Relaxed structures: TaCrN

Biaxial strain was applied to TaCrN in the (001) plane. Positive strain is tensile. Indices refer to the conventional cell of the ordered crystal (P4/nmm). The atoms and the rest of the lattice relaxed, so that the only stress is the imposed one.

TaCrN (P4/nmm), relaxed in AM05 (VASP):
{"group": "P4/nmm", "origin": 2, "cell": {"a": 2.985, "c": 7.291}, "sites": [["Cr", "2c", 0.25, 0.25, 0.4141], ["N", "2c", 0.25, 0.25, 0.1344], ["Ta", "2c", 0.25, 0.25, 0.8216]]}

TaCrN (P4/nmm), relaxed in r2SCAN+rVV10 (VASP):
{"group": "P4/nmm", "origin": 2, "cell": {"a": 2.992, "c": 7.369}, "sites": [["Cr", "2c", 0.25, 0.25, 0.4156], ["N", "2c", 0.25, 0.25, 0.1325], ["Ta", "2c", 0.25, 0.25, 0.8182]]}

TaCrN (P4/nmm), relaxed in optB88-vdW (CP2K):
{"group": "P4/nmm", "origin": 2, "cell": {"a": 3.002, "c": 7.384}, "sites": [["Cr", "2c", 0.25, 0.25, 0.4148], ["N", "2c", 0.25, 0.25, 0.133], ["Ta", "2c", 0.25, 0.25, 0.8208]]}

TaCrN (P4/nmm), -1.5% biaxial strain in the (001) plane, relaxed in r2SCAN (our DFT code):
{"group": "P4/nmm", "origin": 2, "cell": {"a": 2.95, "c": 7.439}, "sites": [["Cr", "2c", 0.25, 0.25, 0.4148], ["N", "2c", 0.25, 0.25, 0.1323], ["Ta", "2c", 0.25, 0.25, 0.8173]]}

TaCrN (P4/nmm), -1.5% biaxial strain in the (001) plane, relaxed in PBEsol (our DFT code):
{"group": "P4/nmm", "origin": 2, "cell": {"a": 2.944, "c": 7.355}, "sites": [["Cr", "2c", 0.25, 0.25, 0.414], ["N", "2c", 0.25, 0.25, 0.1337], ["Ta", "2c", 0.25, 0.25, 0.8204]]}

TaCrN (P4/nmm), -1.5% biaxial strain in the (001) plane, relaxed in AM05 (VASP):
{"group": "P4/nmm", "origin": 2, "cell": {"a": 2.941, "c": 7.348}, "sites": [["Cr", "2c", 0.25, 0.25, 0.4141], ["N", "2c", 0.25, 0.25, 0.1336], ["Ta", "2c", 0.25, 0.25, 0.8201]]}

TaCrN (P4/nmm), -1.5% biaxial strain in the (001) plane, relaxed in r2SCAN+rVV10 (VASP):
{"group": "P4/nmm", "origin": 2, "cell": {"a": 2.947, "c": 7.432}, "sites": [["Cr", "2c", 0.25, 0.25, 0.4157], ["N", "2c", 0.25, 0.25, 0.132], ["Ta", "2c", 0.25, 0.25, 0.8167]]}

TaCrN (P4/nmm), -1.5% biaxial strain in the (001) plane, relaxed in HSE06 (our DFT code):
{"group": "P4/nmm", "origin": 2, "cell": {"a": 2.936, "c": 7.417}, "sites": [["Cr", "2c", 0.25, 0.25, 0.4163], ["N", "2c", 0.25, 0.25, 0.1321], ["Ta", "2c", 0.25, 0.25, 0.8173]]}

TaCrN (P4/nmm), -0.75% biaxial strain in the (001) plane, relaxed in r2SCAN (our DFT code):
{"group": "P4/nmm", "origin": 2, "cell": {"a": 2.972, "c": 7.406}, "sites": [["Cr", "2c", 0.25, 0.25, 0.4147], ["N", "2c", 0.25, 0.25, 0.1326], ["Ta", "2c", 0.25, 0.25, 0.8181]]}

TaCrN (P4/nmm), -0.75% biaxial strain in the (001) plane, relaxed in PBEsol (our DFT code):
{"group": "P4/nmm", "origin": 2, "cell": {"a": 2.967, "c": 7.326}, "sites": [["Cr", "2c", 0.25, 0.25, 0.414], ["N", "2c", 0.25, 0.25, 0.1341], ["Ta", "2c", 0.25, 0.25, 0.8211]]}

TaCrN (P4/nmm), -0.75% biaxial strain in the (001) plane, relaxed in AM05 (VASP):
{"group": "P4/nmm", "origin": 2, "cell": {"a": 2.963, "c": 7.319}, "sites": [["Cr", "2c", 0.25, 0.25, 0.414], ["N", "2c", 0.25, 0.25, 0.134], ["Ta", "2c", 0.25, 0.25, 0.8208]]}

TaCrN (P4/nmm), -0.75% biaxial strain in the (001) plane, relaxed in r2SCAN+rVV10 (VASP):
{"group": "P4/nmm", "origin": 2, "cell": {"a": 2.97, "c": 7.4}, "sites": [["Cr", "2c", 0.25, 0.25, 0.4156], ["N", "2c", 0.25, 0.25, 0.1323], ["Ta", "2c", 0.25, 0.25, 0.8175]]}

TaCrN (P4/nmm), -0.75% biaxial strain in the (001) plane, relaxed in HSE06 (our DFT code):
{"group": "P4/nmm", "origin": 2, "cell": {"a": 2.958, "c": 7.385}, "sites": [["Cr", "2c", 0.25, 0.25, 0.4162], ["N", "2c", 0.25, 0.25, 0.1323], ["Ta", "2c", 0.25, 0.25, 0.8181]]}

TaCrN (P4/nmm), +0.75% biaxial strain in the (001) plane, relaxed in r2SCAN (our DFT code):
{"group": "P4/nmm", "origin": 2, "cell": {"a": 3.017, "c": 7.346}, "sites": [["Cr", "2c", 0.25, 0.25, 0.4146], ["N", "2c", 0.25, 0.25, 0.1329], ["Ta", "2c", 0.25, 0.25, 0.8195]]}

TaCrN (P4/nmm), +0.75% biaxial strain in the (001) plane, relaxed in PBEsol (our DFT code):
{"group": "P4/nmm", "origin": 2, "cell": {"a": 3.012, "c": 7.266}, "sites": [["Cr", "2c", 0.25, 0.25, 0.4142], ["N", "2c", 0.25, 0.25, 0.135], ["Ta", "2c", 0.25, 0.25, 0.8227]]}

TaCrN (P4/nmm), +0.75% biaxial strain in the (001) plane, relaxed in AM05 (VASP):
{"group": "P4/nmm", "origin": 2, "cell": {"a": 3.008, "c": 7.26}, "sites": [["Cr", "2c", 0.25, 0.25, 0.4142], ["N", "2c", 0.25, 0.25, 0.1349], ["Ta", "2c", 0.25, 0.25, 0.8224]]}

TaCrN (P4/nmm), +0.75% biaxial strain in the (001) plane, relaxed in r2SCAN+rVV10 (VASP):
{"group": "P4/nmm", "origin": 2, "cell": {"a": 3.015, "c": 7.339}, "sites": [["Cr", "2c", 0.25, 0.25, 0.4156], ["N", "2c", 0.25, 0.25, 0.1327], ["Ta", "2c", 0.25, 0.25, 0.8188]]}

TaCrN (P4/nmm), +0.75% biaxial strain in the (001) plane, relaxed in HSE06 (our DFT code):
{"group": "P4/nmm", "origin": 2, "cell": {"a": 3.003, "c": 7.327}, "sites": [["Cr", "2c", 0.25, 0.25, 0.4161], ["N", "2c", 0.25, 0.25, 0.1326], ["Ta", "2c", 0.25, 0.25, 0.8195]]}

TaCrN (P4/nmm), +1.5% biaxial strain in the (001) plane, relaxed in r2SCAN (our DFT code):
{"group": "P4/nmm", "origin": 2, "cell": {"a": 3.04, "c": 7.317}, "sites": [["Cr", "2c", 0.25, 0.25, 0.4146], ["N", "2c", 0.25, 0.25, 0.1331], ["Ta", "2c", 0.25, 0.25, 0.8202]]}

TaCrN (P4/nmm), +1.5% biaxial strain in the (001) plane, relaxed in PBEsol (our DFT code):
{"group": "P4/nmm", "origin": 2, "cell": {"a": 3.034, "c": 7.235}, "sites": [["Cr", "2c", 0.25, 0.25, 0.4144], ["N", "2c", 0.25, 0.25, 0.1354], ["Ta", "2c", 0.25, 0.25, 0.8235]]}

TaCrN (P4/nmm), +1.5% biaxial strain in the (001) plane, relaxed in AM05 (VASP):
{"group": "P4/nmm", "origin": 2, "cell": {"a": 3.03, "c": 7.229}, "sites": [["Cr", "2c", 0.25, 0.25, 0.4144], ["N", "2c", 0.25, 0.25, 0.1353], ["Ta", "2c", 0.25, 0.25, 0.8232]]}

TaCrN (P4/nmm), +1.5% biaxial strain in the (001) plane, relaxed in r2SCAN+rVV10 (VASP):
{"group": "P4/nmm", "origin": 2, "cell": {"a": 3.037, "c": 7.309}, "sites": [["Cr", "2c", 0.25, 0.25, 0.4156], ["N", "2c", 0.25, 0.25, 0.1328], ["Ta", "2c", 0.25, 0.25, 0.8195]]}

TaCrN (P4/nmm), +1.5% biaxial strain in the (001) plane, relaxed in HSE06 (our DFT code):
{"group": "P4/nmm", "origin": 2, "cell": {"a": 3.025, "c": 7.3}, "sites": [["Cr", "2c", 0.25, 0.25, 0.4159], ["N", "2c", 0.25, 0.25, 0.1326], ["Ta", "2c", 0.25, 0.25, 0.8201]]}

TaCrN (P4/nmm), +1.5% biaxial strain in the (001) plane, relaxed in optB88-vdW (CP2K):
{"group": "P4/nmm", "origin": 2, "cell": {"a": 3.048, "c": 7.323}, "sites": [["Cr", "2c", 0.25, 0.25, 0.415], ["N", "2c", 0.25, 0.25, 0.1335], ["Ta", "2c", 0.25, 0.25, 0.8222]]}

TaCrN (P4/nmm), +1.5% biaxial strain in the (001) plane, other dimensions held, relaxed in r2SCAN (our DFT code):
{"group": "P4/nmm", "origin": 2, "cell": {"a": 3.04, "c": 7.376}, "sites": [["Cr", "2c", 0.25, 0.25, 0.4145], ["N", "2c", 0.25, 0.25, 0.1333], ["Ta", "2c", 0.25, 0.25, 0.8196]]}

TaCrN (P4/nmm), +1.5% biaxial strain in the (001) plane, other dimensions held, relaxed in PBEsol (our DFT code):
{"group": "P4/nmm", "origin": 2, "cell": {"a": 3.034, "c": 7.297}, "sites": [["Cr", "2c", 0.25, 0.25, 0.4141], ["N", "2c", 0.25, 0.25, 0.1355], ["Ta", "2c", 0.25, 0.25, 0.823]]}

TaCrN (P4/nmm), +1.5% biaxial strain in the (001) plane, other dimensions held, relaxed in AM05 (VASP):
{"group": "P4/nmm", "origin": 2, "cell": {"a": 3.03, "c": 7.29}, "sites": [["Cr", "2c", 0.25, 0.25, 0.4141], ["N", "2c", 0.25, 0.25, 0.1354], ["Ta", "2c", 0.25, 0.25, 0.8227]]}

TaCrN (P4/nmm), +1.5% biaxial strain in the (001) plane, other dimensions held, relaxed in r2SCAN+rVV10 (VASP):
{"group": "P4/nmm", "origin": 2, "cell": {"a": 3.037, "c": 7.369}, "sites": [["Cr", "2c", 0.25, 0.25, 0.4155], ["N", "2c", 0.25, 0.25, 0.1331], ["Ta", "2c", 0.25, 0.25, 0.819]]}

TaCrN (P4/nmm), +1.5% biaxial strain in the (001) plane, other dimensions held, relaxed in HSE06 (our DFT code):
{"group": "P4/nmm", "origin": 2, "cell": {"a": 3.025, "c": 7.355}, "sites": [["Cr", "2c", 0.25, 0.25, 0.416], ["N", "2c", 0.25, 0.25, 0.1329], ["Ta", "2c", 0.25, 0.25, 0.8196]]}
